Monoclinic Li2HF from first principles

Li2HF was derived from LiF (Fm-3m) by replacing 50% of the F by H in an ordered pattern.

Method
The geometry is from PBEsol (VASP, 520 eV cutoff) under symmetry constraints. Single-point runs followed with the hybrid HSEsol (VASP) and r2SCAN (GPAW). Values from the machine-learned potential PET-OMAD-S follow a separate relaxation.

Computing times, on virtual CPUs of a shared Intel Xeon server
Method | k-points | One run
PBEsol (VASP) | 6×6×6 | not given
r2SCAN (GPAW) | 6×6×6 | 3.6 min on 2 CPUs
HSEsol (VASP) | 3×3×3 | not given
PET-OMAD-S | n/a | under 1 s on 1 CPU
One run is the wall time to compute the 12-atom cell from scratch, at fixed geometry with those k-points, plus any analysis of its bands, orbitals and charges, which differs between methods.

Structure
data_Li2HF
_symmetry_space_group_name_H-M 'C2/m'
_symmetry_Int_Tables_number 12
_cell_length_a 4.911
_cell_length_b 8.486
_cell_length_c 4.899
_cell_angle_alpha 90
_cell_angle_beta 109.39
_cell_angle_gamma 90
loop_
_atom_site_label
_atom_site_fract_x
_atom_site_fract_y
_atom_site_fract_z
Li1 0.2484 0.1665 0.2522
Li2 0.2469 0 0.7521
H1 0 0.3343 0
F1 0 0.1667 0.5
F2 0 0 0
H2 0 0.5 0.5

Li has 3 F at 1.98 to 2.00 and 3 H at 2.00 to 2.02 Å.

Properties
Property | Method and value
Band gap (eV) | PBEsol gives 4.83, HSEsol gives 6.13, r2SCAN gives 5.73
Formation energy (eV/atom) | PBEsol gives −1.692
Volume per atom (Å³) | PBEsol gives 8.02, PET-OMAD-S gives 8.02
Mean static permittivity | PBEsol gives 9.8
Bulk modulus (GPa) | PBEsol gives 53, PET-OMAD-S gives 51
Harmonic-mean electron mass (m_e) | PBEsol gives 0.700

In PBEsol the gap is indirect; the valence edge is mainly H s; the conduction edge is mainly Li p and Li s.

Stability
At 0 K, PBEsol finds no imaginary vibration at the zone centre. Its PBEsol energy of mixing from LiF and LiH in the Fm-3m structure is +21 meV/atom.